Relaxed structures: Hg2TeS

In Hg2TeS, every Hg atom was replaced by Ga or Pb. Each began in the structure of Hg2TeS, and the atoms and the lattice relaxed within its symmetry.

Ga2TeS (R-3m), unstable to distortion according to a learned potential, relaxed in PBEsol (GPAW):
{"group": "R-3m", "cell": {"a": 3.903, "c": 18.94}, "sites": [["Ga", "6c", 0, 0, 0.259], ["S", "3a", 0, 0, 0], ["Te", "3b", 0, 0, 0.5]]}

Ga2TeS (R-3m), held on the lattice of Hg2TeS, relaxed in PBEsol (GPAW):
{"group": "R-3m", "cell": {"a": 4.03, "c": 20.276}, "sites": [["Ga", "6c", 0, 0, 0.2583], ["S", "3a", 0, 0, 0], ["Te", "3b", 0, 0, 0.5]]}
